Relaxed structures: HfPtS2Se2

Shear strain was applied to HfPtS2Se2 between [001] and [010]. The strain is the decrease of the right angle between them, in hundredths of a radian. Indices refer to the conventional cell of the ordered crystal (P2/m). Only the atoms relaxed in the strained cells.

HfPtS2Se2 (P2/m), +1.12% shear strain between [001] and [010], relaxed in PBE+D3(BJ) (GPAW):
{"group": "P-1", "cell": {"a": 3.667, "b": 5.877, "c": 5.991, "alpha": 84.55, "beta": 89.36, "gamma": 89.94}, "sites": [["Hf", "1f", 0.5, 0, 0.5], ["Pt", "1a", 0, 0, 0], ["S", "2i", 0.002, 0.2461, 0.3053], ["Se", "2i", 0.4978, 0.7345, 0.1648]]}

HfPtS2Se2 (P2/m), +2.25% shear strain between [001] and [010], relaxed in PBE+D3(BJ) (GPAW):
{"group": "P-1", "cell": {"a": 3.667, "b": 5.877, "c": 5.991, "alpha": 84.55, "beta": 88.71, "gamma": 89.88}, "sites": [["Hf", "1f", 0.5, 0, 0.5], ["Pt", "1a", 0, 0, 0], ["S", "2i", 0.0039, 0.246, 0.3053], ["Se", "2i", 0.4957, 0.7345, 0.1648]]}

HfPtS2Se2 (P2/m), +3.38% shear strain between [001] and [010], relaxed in PBE+D3(BJ) (GPAW):
{"group": "P-1", "cell": {"a": 3.667, "b": 5.877, "c": 5.991, "alpha": 84.55, "beta": 88.06, "gamma": 89.82}, "sites": [["Hf", "1f", 0.5, 0, 0.5], ["Pt", "1a", 0, 0, 0], ["S", "2i", 0.0059, 0.246, 0.3052], ["Se", "2i", 0.4935, 0.7345, 0.1648]]}
